Orthorhombic Ag4In from first principles

The starting structure is that of AuSn4 (Ccce), with Au replaced by In and Sn replaced by Ag.

Structure relaxed by PBE in the program VASP. Relaxed separately: the machine-learned potential MACE-MPA-0.

Computing times, on virtual CPUs of a shared server
Method | k-points | One run
PBE (VASP) | 6×6×7 | 3.1 min on 2 CPUs
TPSS (VASP) | 6×6×7 | 4.8 min on 4 CPUs
MACE-MPA-0 | n/a | under 1 s on 1 CPU
One run is the wall time to compute the 10-atom cell from scratch, at fixed geometry with those k-points, plus any analysis of its bands, orbitals and charges, which differs between methods.

A machine-learned potential finds that this structure, once disturbed, distorts and gains at least 24 meV per atom. The density of states is a broadened average over interpolated bands, and can be 20% or more from the value at the Fermi level itself.

Property | Method and value
Formation energy (eV/atom) | PBE gives 0.072, MACE-MPA-0 gives 0.074
Volume per atom (Å³) | PBE gives 21.13, MACE-MPA-0 gives 21.27
Density of states at E_F (states/eV per atom) | PBE gives 0.28

It has no band gap in PBE, and the states at the Fermi level are mainly Ag p and Ag d.

At 0 K, MACE-MPA-0 finds it unstable, with imaginary vibration at the zone centre (down to 38i cm⁻¹). In PBE it is unstable against its elements.

The crystal is orthorhombic (Ccce). Its primitive cell in fractional coordinates:
a, b, c = 7.912, 7.912, 4.949 Å; α, β, γ = 90°, 90°, 137°
Ag 0.5356 0.2063 0.7541
Ag 0.4644 0.7937 0.7541
Ag 0.0356 0.7063 0.7459
Ag 0.7937 0.4644 0.2459
Ag 0.7063 0.0356 0.2541
Ag 0.2063 0.5356 0.2459
Ag 0.2937 0.9644 0.2541
Ag 0.9644 0.2937 0.7459
In 0 0 0
In 0.5 0.5 0.5